Relaxed structures: SrInP

In SrInP, a fraction x of the Sr atoms was replaced by Ba. Every composition used one cell of 12 atoms with 4 of these sites, and the atoms and the lattice relaxed.

SrInP (P4/nmm), relaxed in PBEsol:
{"group": "P4/nmm", "origin": 2, "cell": {"a": 4.281, "c": 9.121}, "sites": [["In", "2c", 0.25, 0.25, 0.4391], ["P", "2c", 0.25, 0.25, 0.1695], ["Sr", "2c", 0.25, 0.25, 0.8377]]}

SrInP (P4/nmm), relaxed in HSE06:
{"group": "P4/nmm", "origin": 2, "cell": {"a": 4.342, "c": 9.303}, "sites": [["In", "2c", 0.25, 0.25, 0.5653], ["P", "2c", 0.25, 0.25, 0.8284], ["Sr", "2c", 0.25, 0.25, 0.1588]]}

BaSr3In4P4 (I4mm), relaxed in HSE06:
{"group": "I4mm", "cell": {"a": 6.229, "c": 18.708}, "sites": [["Ba", "2a", 0, 0, 0.8297], ["In", "2a", 0, 0, 0.0341], ["In", "2a", 0, 0, 0.5304], ["In", "4b", 0, 0.5, 0.468], ["P", "2a", 0, 0, 0.1656], ["P", "2a", 0, 0, 0.6609], ["P", "4b", 0, 0.5, 0.3371], ["Sr", "2a", 0, 0, 0.3299], ["Sr", "4b", 0, 0.5, 0.1696]]}

BaSrIn2P2 (Imma), relaxed in r2SCAN:
{"group": "Imma", "cell": {"a": 6.312, "b": 6.341, "c": 18.714}, "sites": [["Ba", "4e", 0, 0.25, 0.6686], ["In", "4e", 0, 0.25, 0.4669], ["In", "4e", 0, 0.25, 0.9722], ["P", "4e", 0, 0.25, 0.335], ["P", "4e", 0, 0.25, 0.8412], ["Sr", "4e", 0, 0.25, 0.1682]]}

BaSrIn2P2 (Imma), relaxed in HSE06:
{"group": "Imma", "cell": {"a": 6.309, "b": 6.329, "c": 18.804}, "sites": [["Ba", "4e", 0, 0.25, 0.8305], ["In", "4e", 0, 0.25, 0.0342], ["In", "4e", 0, 0.25, 0.5296], ["P", "4e", 0, 0.25, 0.1649], ["P", "4e", 0, 0.25, 0.6595], ["Sr", "4e", 0, 0.25, 0.3309]]}

Ba3SrIn4P4 (I4mm), relaxed in r2SCAN:
{"group": "I4mm", "cell": {"a": 6.415, "c": 18.849}, "sites": [["Ba", "2a", 0, 0, 0.6676], ["Ba", "4b", 0, 0.5, 0.3321], ["In", "2a", 0, 0, 0.4669], ["In", "2a", 0, 0, 0.9722], ["In", "4b", 0, 0.5, 0.0307], ["P", "2a", 0, 0, 0.3359], ["P", "2a", 0, 0, 0.8421], ["P", "4b", 0, 0.5, 0.1611], ["Sr", "2a", 0, 0, 0.1675]]}

Ba3SrIn4P4 (I4mm), relaxed in HSE06:
{"group": "I4mm", "cell": {"a": 6.405, "c": 18.925}, "sites": [["Ba", "2a", 0, 0, 0.6685], ["Ba", "4b", 0, 0.5, 0.3312], ["In", "2a", 0, 0, 0.4658], ["In", "2a", 0, 0, 0.9705], ["In", "4b", 0, 0.5, 0.032], ["P", "2a", 0, 0, 0.3359], ["P", "2a", 0, 0, 0.8414], ["P", "4b", 0, 0.5, 0.1615], ["Sr", "2a", 0, 0, 0.1684]]}

BaInP (P4/nmm), relaxed in PBEsol:
{"group": "P4/nmm", "origin": 2, "cell": {"a": 4.507, "c": 9.352}, "sites": [["Ba", "2c", 0.25, 0.25, 0.8336], ["In", "2c", 0.25, 0.25, 0.4405], ["P", "2c", 0.25, 0.25, 0.177]]}

BaInP (P4/nmm), relaxed in HSE06:
{"group": "P4/nmm", "origin": 2, "cell": {"a": 4.587, "c": 9.523}, "sites": [["Ba", "2c", 0.25, 0.25, 0.8359], ["In", "2c", 0.25, 0.25, 0.4359], ["P", "2c", 0.25, 0.25, 0.1785]]}
